Relaxed structures: Ag3TiF7

In Ag3TiF7, one Ti atom in 4 was replaced by V, Sb or Bi. All runs used one cell of 44 atoms, in which the atoms and the lattice relaxed.

Ag3TiF7 (R3m), relaxed in HSE06:
{"group": "R3m", "cell": {"a": 7.432, "c": 9.808}, "sites": [["Ag", "9b", 0.1809, 0.3619, 0.6689], ["F", "3a", 0, 0, 0.5698], ["F", "9b", 0.0432, 0.5216, 0.0901], ["F", "9b", 0.2173, 0.4346, 0.9113], ["Ti", "3a", 0, 0, 0.3727]]}

V substituting for Ti in Ag3TiF7 (R3m), 1 in 4, spin-polarized, relaxed in r2SCAN:
{"group": "R3m", "cell": {"a": 14.38, "c": 9.713}, "sites": [["Ag", "9b", 0.0693, 0.1386, 0.9998], ["Ag", "9b", 0.1933, 0.0966, 0.6647], ["Ag", "18c", 0.0271, 0.2629, 0.3343], ["F", "3a", 0, 0, 0.5704], ["F", "9b", 0.0007, 0.5003, 0.575], ["F", "9b", 0.059, 0.118, 0.2441], ["F", "9b", 0.0917, 0.1833, 0.7568], ["F", "9b", 0.1494, 0.0747, 0.4242], ["F", "9b", 0.2142, 0.1071, 0.9086], ["F", "18c", 0.0479, 0.2748, 0.5765], ["F", "18c", 0.0927, 0.4096, 0.7583], ["Ti", "9b", 0.1668, 0.3337, 0.7111], ["V", "3a", 0, 0, 0.3747]]}

V substituting for Ti in Ag3TiF7 (R3m), 1 in 4, spin-polarized, relaxed in PBEsol:
{"group": "R3m", "cell": {"a": 14.345, "c": 9.616}, "sites": [["Ag", "9b", 0.0677, 0.1354, 0.9994], ["Ag", "9b", 0.1972, 0.0986, 0.6646], ["Ag", "18c", 0.0307, 0.2649, 0.3338], ["F", "3a", 0, 0, 0.5724], ["F", "9b", 0.0006, 0.5003, 0.5768], ["F", "9b", 0.0588, 0.1177, 0.2441], ["F", "9b", 0.0917, 0.1834, 0.7563], ["F", "9b", 0.1496, 0.0748, 0.4255], ["F", "9b", 0.2132, 0.1066, 0.9073], ["F", "18c", 0.0484, 0.2759, 0.5748], ["F", "18c", 0.0931, 0.4105, 0.7589], ["Ti", "9b", 0.167, 0.3341, 0.7124], ["V", "3a", 0, 0, 0.3766]]}

Sb substituting for Ti in Ag3TiF7 (R3m), 1 in 4, relaxed in r2SCAN:
{"group": "R3m", "cell": {"a": 14.476, "c": 9.807}, "sites": [["Ag", "9b", 0.0697, 0.1393, 0.9946], ["Ag", "9b", 0.1983, 0.0991, 0.6717], ["Ag", "18c", 0.0281, 0.2681, 0.3329], ["F", "3a", 0, 0, 0.5862], ["F", "9b", 0.0006, 0.5003, 0.5724], ["F", "9b", 0.0613, 0.1226, 0.2432], ["F", "9b", 0.0927, 0.1855, 0.753], ["F", "9b", 0.1574, 0.0787, 0.4309], ["F", "9b", 0.2119, 0.1059, 0.9101], ["F", "18c", 0.0503, 0.2777, 0.5748], ["F", "18c", 0.0942, 0.4104, 0.7573], ["Sb", "3a", 0, 0, 0.3793], ["Ti", "9b", 0.1673, 0.3347, 0.7101]]}

Sb substituting for Ti in Ag3TiF7 (R3m), 1 in 4, relaxed in PBEsol:
{"group": "R3m", "cell": {"a": 14.448, "c": 9.716}, "sites": [["Ag", "9b", 0.0681, 0.1361, 0.994], ["Ag", "9b", 0.2005, 0.1002, 0.6715], ["Ag", "18c", 0.0316, 0.27, 0.3326], ["F", "3a", 0, 0, 0.5914], ["F", "9b", 0.0008, 0.5004, 0.5738], ["F", "9b", 0.0621, 0.1242, 0.2418], ["F", "9b", 0.093, 0.1859, 0.7522], ["F", "9b", 0.1597, 0.0799, 0.4336], ["F", "9b", 0.2101, 0.1051, 0.9086], ["F", "18c", 0.0511, 0.2794, 0.573], ["F", "18c", 0.0946, 0.4113, 0.7577], ["Sb", "3a", 0, 0, 0.3815], ["Ti", "9b", 0.1676, 0.3352, 0.7113]]}

Bi substituting for Ti in Ag3TiF7 (R3m), 1 in 4, spin-polarized, relaxed in r2SCAN:
{"group": "R3m", "cell": {"a": 14.598, "c": 9.73}, "sites": [["Ag", "9b", 0.072, 0.1439, 0.9961], ["Ag", "9b", 0.1962, 0.0981, 0.6737], ["Ag", "18c", 0.0249, 0.2654, 0.3314], ["Bi", "3a", 0, 0, 0.39], ["F", "3a", 0, 0, 0.6219], ["F", "9b", 0.0692, 0.1383, 0.2364], ["F", "9b", 0.0949, 0.1898, 0.7536], ["F", "9b", 0.168, 0.3359, 0.9037], ["F", "9b", 0.1787, 0.0893, 0.447], ["F", "9b", 0.2066, 0.1033, 0.9046], ["F", "18c", 0.0515, 0.4385, 0.238], ["F", "18c", 0.0943, 0.4101, 0.7532], ["Ti", "9b", 0.1681, 0.3362, 0.707]]}

Bi substituting for Ti in Ag3TiF7 (R3m), 1 in 4, spin-polarized, relaxed in PBEsol:
{"group": "R3m", "cell": {"a": 14.559, "c": 9.628}, "sites": [["Ag", "9b", 0.0691, 0.1382, 0.9956], ["Ag", "9b", 0.1997, 0.0998, 0.673], ["Ag", "18c", 0.0295, 0.2679, 0.3311], ["Bi", "3a", 0, 0, 0.3919], ["F", "3a", 0, 0, 0.6241], ["F", "9b", 0.0689, 0.1379, 0.235], ["F", "9b", 0.0949, 0.1897, 0.754], ["F", "9b", 0.168, 0.336, 0.906], ["F", "9b", 0.179, 0.0895, 0.4481], ["F", "9b", 0.2063, 0.1032, 0.902], ["F", "18c", 0.0507, 0.4379, 0.2367], ["F", "18c", 0.0948, 0.411, 0.7537], ["Ti", "9b", 0.1682, 0.3364, 0.709]]}
